Relaxed structures: BaSrAu2Sn

The Ba and Sr atoms of BaSrAu2Sn were arranged in different patterns on the sites that they share. All patterns used one cell of 15 atoms with 6 of these sites, and the atoms and the lattice relaxed.

BaSrAu2Sn (C2), Imm2 order with 100% unlike pairs, relaxed in r2SCAN (VASP):
{"group": "C2", "cell": {"a": 8.029, "b": 9.397, "c": 4.779, "beta": 126.52}, "sites": [["Au", "4c", 0.2195, 0.5029, 0.7191], ["Ba", "2a", 0, 0.2958, 0], ["Sn", "2b", 0, 0.9948, 0.5], ["Sr", "2a", 0, 0.7037, 0]]}

BaSrAu2Sn (C2), Imm2 order with 100% unlike pairs, relaxed in PBEsol (GPAW):
{"group": "C2", "cell": {"a": 7.892, "b": 9.411, "c": 4.697, "beta": 126.51}, "sites": [["Au", "4c", 0.2227, 0.5029, 0.7225], ["Ba", "2a", 0, 0.2973, 0], ["Sn", "2b", 0, 0.9945, 0.5], ["Sr", "2a", 0, 0.7022, 0]]}

BaSrAu2Sn (Cm), relaxed in PBEsol (GPAW):
{"group": "Cm", "cell": {"a": 16.954, "b": 6.332, "c": 9.397, "beta": 123.57}, "sites": [["Au", "4b", 0.1725, 0.2232, 0.6831], ["Au", "4b", 0.3304, 0.2737, 0.3318], ["Au", "4b", 0.4972, 0.2205, 0.999], ["Ba", "2a", 0.0014, 0, 0.306], ["Ba", "2a", 0.1653, 0.5, 0.3734], ["Ba", "2a", 0.4998, 0.5, 0.7068], ["Sn", "2a", 0.1667, 0, 0.1688], ["Sn", "2a", 0.3338, 0.5, 0.844], ["Sn", "2a", 0.4993, 0, 0.509], ["Sr", "2a", 0.166, 0.5, 0.9689], ["Sr", "2a", 0.3338, 0, 0.6373], ["Sr", "2a", 0.3339, 0, 0.0417]]}

BaSrAu2Sn (Imm2), Imm2 order with 47% unlike pairs, relaxed in PBEsol (GPAW):
{"group": "Imm2", "cell": {"a": 6.303, "b": 14.15, "c": 9.41}, "sites": [["Au", "4c", 0.2239, 0, 0.4928], ["Au", "8e", 0.224, 0.3332, 0.5106], ["Ba", "2b", 0, 0.5, 0.3042], ["Ba", "4d", 0, 0.1654, 0.7077], ["Sn", "2a", 0, 0, 0.018], ["Sn", "4d", 0, 0.3336, 0.0018], ["Sr", "2b", 0, 0.5, 0.7075], ["Sr", "4d", 0, 0.1669, 0.3035]]}
